Relaxed structures: Na2BeGeSe4

One point defect at a time was put into Na2BeGeSe4: Na vacancy (site 2 of 2); Se-on-Na antisite (site 2 of 2). The perfect cell has 32 atoms. Its lattice was held, and the atoms relaxed.

Na2BeGeSe4 (I-4), relaxed in r2SCAN+rVV10:
{"group": "I-4", "cell": {"a": 6.567, "c": 8.782}, "sites": [["Be", "2b", 0, 0, 0.5], ["Ge", "2c", 0, 0.5, 0.25], ["Na", "2a", 0, 0, 0], ["Na", "2d", 0, 0.5, 0.75], ["Se", "8g", 0.1782, 0.7528, 0.3881]]}

A neutral Na vacancy (site 2 of 2) in Na2BeGeSe4 (I-4), 32-atom cell, relaxed in r2SCAN:
{"group": "I-4", "cell": {"a": 9.282, "c": 17.964}, "sites": [["Be", "8g", 0.2473, 0.2487, 0.6243], ["Ge", "4e", 0, 0, 0.2509], ["Ge", "4f", 0, 0.5, 0.0035], ["Na", "2a", 0, 0, 0], ["Na", "2b", 0, 0, 0.5], ["Na", "2c", 0, 0.5, 0.25], ["Na", "8g", 0.2324, 0.2574, 0.8523], ["Se", "8g", 0.0306, 0.7157, 0.426], ["Se", "8g", 0.0399, 0.7148, 0.9349], ["Se", "8g", 0.042, 0.214, 0.1812], ["Se", "8g", 0.0461, 0.2235, 0.6904]]}

A neutral Na vacancy (site 2 of 2) in Na2BeGeSe4 (I-4), 32-atom cell, relaxed in PBEsol:
{"group": "I-4", "cell": {"a": 9.311, "c": 17.507}, "sites": [["Be", "8g", 0.2467, 0.2481, 0.624], ["Ge", "4e", 0, 0, 0.2506], ["Ge", "4f", 0, 0.5, 0.0037], ["Na", "2a", 0, 0, 0], ["Na", "2b", 0, 0, 0.5], ["Na", "2c", 0, 0.5, 0.25], ["Na", "8g", 0.2327, 0.2576, 0.8516], ["Se", "8g", 0.0307, 0.7161, 0.4244], ["Se", "8g", 0.041, 0.7156, 0.9342], ["Se", "8g", 0.0425, 0.2145, 0.1795], ["Se", "8g", 0.0466, 0.225, 0.6906]]}

A neutral Na vacancy (site 2 of 2) in Na2BeGeSe4 (I-4), 32-atom cell, relaxed in r2SCAN+rVV10:
{"group": "I-4", "cell": {"a": 9.288, "c": 17.564}, "sites": [["Be", "8g", 0.247, 0.2487, 0.6241], ["Ge", "4e", 0, 0, 0.2509], ["Ge", "4f", 0, 0.5, 0.0035], ["Na", "2a", 0, 0, 0], ["Na", "2b", 0, 0, 0.5], ["Na", "2c", 0, 0.5, 0.25], ["Na", "8g", 0.2337, 0.257, 0.8518], ["Se", "8g", 0.0298, 0.7166, 0.4255], ["Se", "8g", 0.0388, 0.7158, 0.9347], ["Se", "8g", 0.0414, 0.2149, 0.1807], ["Se", "8g", 0.0453, 0.2251, 0.6907]]}

A neutral Se-on-Na antisite (site 2 of 2) in Na2BeGeSe4 (I-4), 32-atom cell, spin-polarized, relaxed in r2SCAN:
{"group": "I-4", "cell": {"a": 9.282, "c": 17.964}, "sites": [["Be", "8g", 0.2447, 0.7471, 0.8751], ["Ge", "4e", 0, 0, 0.2477], ["Ge", "4f", 0, 0.5, 0.0067], ["Na", "2a", 0, 0, 0], ["Na", "2b", 0, 0, 0.5], ["Na", "2c", 0, 0.5, 0.25], ["Na", "8g", 0.238, 0.2533, 0.8743], ["Se", "2d", 0, 0.5, 0.75], ["Se", "8g", 0.0361, 0.719, 0.425], ["Se", "8g", 0.0391, 0.2275, 0.6903], ["Se", "8g", 0.0392, 0.2132, 0.1785], ["Se", "8g", 0.0429, 0.7162, 0.9408]]}

A neutral Se-on-Na antisite (site 2 of 2) in Na2BeGeSe4 (I-4), 32-atom cell, spin-polarized, relaxed in PBEsol:
{"group": "I-4", "cell": {"a": 9.311, "c": 17.507}, "sites": [["Be", "8g", 0.2434, 0.7457, 0.8744], ["Ge", "4e", 0, 0, 0.2482], ["Ge", "4f", 0, 0.5, 0.0086], ["Na", "2a", 0, 0, 0], ["Na", "2b", 0, 0, 0.5], ["Na", "2c", 0, 0.5, 0.25], ["Na", "8g", 0.2372, 0.2532, 0.8762], ["Se", "2d", 0, 0.5, 0.75], ["Se", "8g", 0.0371, 0.7207, 0.4223], ["Se", "8g", 0.0393, 0.2332, 0.6913], ["Se", "8g", 0.0396, 0.2128, 0.1764], ["Se", "8g", 0.0444, 0.7169, 0.9419]]}

A neutral Se-on-Na antisite (site 2 of 2) in Na2BeGeSe4 (I-4), 32-atom cell, spin-polarized, relaxed in r2SCAN+rVV10:
{"group": "I-4", "cell": {"a": 9.288, "c": 17.564}, "sites": [["Be", "8g", 0.2445, 0.7472, 0.8749], ["Ge", "4e", 0, 0, 0.2482], ["Ge", "4f", 0, 0.5, 0.0068], ["Na", "2a", 0, 0, 0], ["Na", "2b", 0, 0, 0.5], ["Na", "2c", 0, 0.5, 0.25], ["Na", "8g", 0.2386, 0.2529, 0.8755], ["Se", "2d", 0, 0.5, 0.75], ["Se", "8g", 0.0359, 0.72, 0.4246], ["Se", "8g", 0.0381, 0.2289, 0.6899], ["Se", "8g", 0.0383, 0.2138, 0.1782], ["Se", "8g", 0.0424, 0.7174, 0.941]]}
